Crystal record: YScGa (P4/nmm)

This crystal was modelled from YScSn (P4/nmm) by replacing Sn by Ga.

How was it computed?
Structure relaxed by r2SCAN in our DFT code. Relaxed separately: the hybrid HSE06 (our DFT code).

Computing times, on virtual CPUs of a shared AMD EPYC server
Method | k-points | One run
r2SCAN (our DFT code) | 8×8×4 | 34 s on 1 CPU
SCAN (VASP) | 8×8×4 | not given
mBEEF (VASP) | 8×8×4 | not given
HSE06 (our DFT code) | 7×7×3 | 54 s on 2 CPUs
HSEsol (our DFT code) | 7×7×3 | 54 s on 2 CPUs
One run is the wall time to compute the 6-atom cell from scratch, at fixed geometry with those k-points, plus any analysis of its bands, orbitals and charges, which differs between methods.

The plasma energy is the unscreened one, from the bands' slopes on the Fermi surface, which was sampled on a fine grid of its own, and not on the k-mesh. It is not the plasmon's energy, which is shifted by transitions between bands. Among metals that have been measured, Drude fits to optical data mostly come within 10% of such values for simple and noble metals. They are up to about 40% lower for transition metals and their compounds, and lower still for strongly correlated ones. The mean over directions is a root mean square, and can be far from the value in any one direction: here the values in the basal plane and along c differ by a factor of up to 1.6. The product ρλ of resistivity and mean free path follows from the Fermi surface alone, which was sampled on a fine grid of its own, and not on the k-mesh. It assumes one mean free path λ for all electrons, and gives neither ρ nor λ by itself. The smaller it is, the less resistivity a thin film's or wire's surfaces add. As a guide to real films it is rough: among metals that have been measured, fits to resistivity against thickness match it for some, and are larger for most, at times tenfold. The mean over directions is a harmonic one, and can be far from the value in any one direction: here the values in the basal plane and along c differ by a factor of up to 2.3. HSE06 tends to make a metal's bands too wide and its moments too large, so a GGA is often nearer to measurement.

What does the calculation predict?
Property | Method and value
Formation energy (eV/atom) | r2SCAN gives −0.550, HSE06 gives −0.549
Volume per atom (Å³) | r2SCAN gives 24.08, HSE06 gives 24.26
Drude plasma energy (mean over directions), in eV | r2SCAN gives 2.30
Resistivity times mean free path, ρλ (mean over directions), in 10⁻¹⁶ Ω m² | r2SCAN gives 22.7

It has no band gap in r2SCAN, and the states at the Fermi level are mainly Sc d and Y d. It has none in HSE06 or HSEsol either. PBEsol in our DFT code disagrees on the resistivity times mean free path, ρλ (mean over directions), giving 15.6 × 10⁻¹⁶ Ω m². Local-orbital LDA in the program CP2K disagrees on the volume per atom, giving 22.26 Å³.

What is known of its stability?
At 0 K, PBEsol in our DFT code finds an imaginary vibration in a supercell of 108 atoms, which may only come from too few k-points, though PBEsol in the program VASP finds no imaginary vibration at the zone centre.

Where are the atoms?
Tetragonal, P4/nmm (No. 129, origin choice 1), with a = 4.279 Å, c = 7.888 Å
Sc 2a (0, 0, 0)
Y 2c (1/2, 0, 0.355)
Ga 2c (0, 1/2, 0.254)